Relaxed structures: TiNbC

In TiNbC, one C atom in 8 (site 2 of 2) was replaced by Si or P. All runs used one cell of 24 atoms, in which the atoms and the lattice relaxed.

TiNbC (R3m), relaxed in r2SCAN+SOC:
{"group": "R3m", "cell": {"a": 6.138, "c": 15.051}, "sites": [["C", "3a", 0, 0, 0.1232], ["C", "9b", 0.1682, 0.3363, 0.961], ["Nb", "3a", 0, 0, 0.8746], ["Nb", "9b", 0.0033, 0.5016, 0.8757], ["Ti", "3a", 0, 0, 0.3713], ["Ti", "9b", 0.1727, 0.3453, 0.7069]]}

Si substituting for C (site 2 of 2) in TiNbC (R3m), 1 in 8, relaxed in r2SCAN:
24
Lattice="-2.9687 -5.3913 -0.2797 6.1533 -0.1247 0.2797 -2.5925 -1.4968 10.0024" pbc="T T T"
Si -1.374 -4.471 0.371
C 1.677 -4.534 0.587
C 0.097 -1.797 0.587
Nb -3.088 -5.46 1.707
Nb 1.719 -2.685 1.775
Nb 0.232 -5.353 1.954
Nb -1.335 -2.639 1.954
C 0.261 -3.526 3.145
Ti -1.208 -4.375 4.401
Ti 1.788 -4.332 4.416
Ti 0.327 -1.802 4.416
Ti 3.404 -1.712 4.642
C 0.334 -5.333 5.558
C -1.267 -2.56 5.558
C 1.839 -2.616 5.704
Nb -4.223 -6.115 6.494
Nb -1.144 -6.287 6.796
Nb -2.832 -3.363 6.796
Nb 0.224 -3.548 6.859
C 3.403 -1.713 8.356
Ti 0.489 -5.293 9.219
Ti -2.221 -4.959 9.229
Ti -1.154 -2.446 9.219
Ti 2.035 -2.502 9.728

Si substituting for C (site 2 of 2) in TiNbC (R3m), 1 in 8, relaxed in PBEsol (doubtful: this method may have relaxed the cell to another structure than the given one):
24
Lattice="-3.1565 -5.3615 -0.037 6.2215 0.0528 0.037 -3.0655 -1.7699 10.024" pbc="T T T"
Si -1.567 -4.444 0.478
C 1.522 -4.426 0.625
C -0.007 -1.778 0.625
Nb -3.224 -5.4 1.917
Nb 1.554 -2.642 1.866
Nb 0.098 -5.304 1.98
Nb -1.48 -2.572 1.98
C 0.046 -3.512 3.185
Ti -1.469 -4.387 4.396
Ti 1.498 -4.379 4.446
Ti 0.022 -1.822 4.446
Ti 3.125 -1.735 4.494
C -0.015 -5.335 5.608
C -1.563 -2.654 5.608
C 1.575 -2.63 5.618
Nb -1.571 -6.242 6.837
Nb -3.127 -3.548 6.837
Nb 0.005 -3.536 6.845
Nb -4.741 -6.276 6.875
C 3.066 -1.769 8.171
Ti -0.19 -5.348 9.268
Ti -1.661 -2.799 9.268
Ti -2.9 -5.214 9.355
Ti 1.621 -2.603 9.488

Si substituting for C (site 2 of 2) in TiNbC (R3m), 1 in 8, relaxed in r2SCAN+SOC:
24
Lattice="-2.968 -5.391 -0.2798 6.1528 -0.1251 0.2798 -2.592 -1.4965 10.0022" pbc="T T T"
Si -1.373 -4.47 0.37
C 1.678 -4.534 0.587
C 0.097 -1.797 0.587
Nb -3.086 -5.459 1.708
Nb 1.72 -2.684 1.775
Nb 0.232 -5.352 1.954
Nb -1.334 -2.639 1.954
C 0.262 -3.526 3.145
Ti -1.208 -4.375 4.401
Ti 1.788 -4.333 4.416
Ti 0.327 -1.802 4.416
Ti 3.403 -1.713 4.642
C 0.334 -5.333 5.558
C -1.267 -2.561 5.558
C 1.838 -2.616 5.704
Nb -4.222 -6.115 6.493
Nb -1.143 -6.287 6.796
Nb -2.832 -3.363 6.796
Nb 0.223 -3.549 6.859
C 3.403 -1.713 8.356
Ti 0.49 -5.293 9.218
Ti -2.218 -4.958 9.229
Ti -1.154 -2.445 9.218
Ti 2.035 -2.502 9.728

P substituting for C (site 2 of 2) in TiNbC (R3m), 1 in 8, relaxed in r2SCAN:
24
Lattice="-2.909 -5.3794 -0.3174 6.1132 -0.1705 0.3174 -2.4978 -1.4421 9.9538" pbc="T T T"
P -1.342 -4.475 0.353
C 1.694 -4.561 0.572
C 0.101 -1.802 0.572
Nb -3.035 -5.452 1.665
Nb 1.728 -2.703 1.757
Nb 0.221 -5.365 1.917
Nb -1.331 -2.676 1.917
C 0.285 -3.535 3.117
Ti -1.152 -4.365 4.392
Ti 1.85 -4.312 4.377
Ti 0.394 -1.792 4.377
Ti 3.466 -1.699 4.639
C 0.418 -5.314 5.53
C -1.189 -2.531 5.53
C 1.896 -2.605 5.688
Nb -4.078 -6.054 6.396
Nb -1.042 -6.277 6.77
Nb 0.282 -3.537 6.838
Nb -2.753 -3.314 6.77
C 3.474 -1.694 8.357
Ti 0.634 -5.273 9.197
Ti -2.122 -4.925 9.176
Ti -1.045 -2.365 9.197
Ti 2.101 -2.487 9.707

P substituting for C (site 2 of 2) in TiNbC (R3m), 1 in 8, relaxed in PBEsol:
24
Lattice="-2.9302 -5.3396 -0.2662 6.0894 -0.1321 0.2662 -2.5786 -1.4887 9.8946" pbc="T T T"
P -1.364 -4.435 0.373
C 1.66 -4.505 0.577
C 0.088 -1.781 0.577
Nb -3.037 -5.401 1.694
Nb 1.69 -2.672 1.769
Nb 0.198 -5.323 1.913
Nb -1.352 -2.639 1.913
C 0.24 -3.509 3.108
Ti -1.208 -4.345 4.358
Ti 1.777 -4.297 4.358
Ti 0.326 -1.784 4.358
Ti 3.375 -1.699 4.572
C 0.336 -5.284 5.502
C -1.249 -2.538 5.502
C 1.82 -2.597 5.638
Nb -4.165 -6.053 6.429
Nb -1.13 -6.232 6.735
Nb -2.803 -3.335 6.735
Nb 0.226 -3.517 6.792
C 3.381 -1.696 8.268
Ti 0.502 -5.246 9.144
Ti -2.237 -4.939 9.142
Ti -1.133 -2.414 9.144
Ti 2.005 -2.49 9.603

P substituting for C (site 2 of 2) in TiNbC (R3m), 1 in 8, relaxed in r2SCAN+SOC:
24
Lattice="-2.9068 -5.3798 -0.3194 6.1125 -0.1725 0.3194 -2.4935 -1.4396 9.9529" pbc="T T T"
P -1.341 -4.476 0.352
C 1.695 -4.564 0.571
C 0.101 -1.803 0.571
Nb -3.035 -5.454 1.664
Nb 1.728 -2.704 1.755
Nb 0.221 -5.365 1.917
Nb -1.331 -2.679 1.917
C 0.288 -3.535 3.116
Ti -1.149 -4.365 4.393
Ti 1.853 -4.312 4.376
Ti 0.398 -1.791 4.376
Ti 3.471 -1.697 4.64
C 0.422 -5.314 5.53
C -1.185 -2.53 5.53
C 1.9 -2.605 5.687
Nb -4.073 -6.053 6.393
Nb -1.037 -6.278 6.769
Nb 0.285 -3.537 6.837
Nb -2.75 -3.311 6.769
C 3.477 -1.694 8.358
Ti 0.639 -5.273 9.196
Ti -2.116 -4.923 9.174
Ti -1.042 -2.362 9.196
Ti 2.104 -2.487 9.708
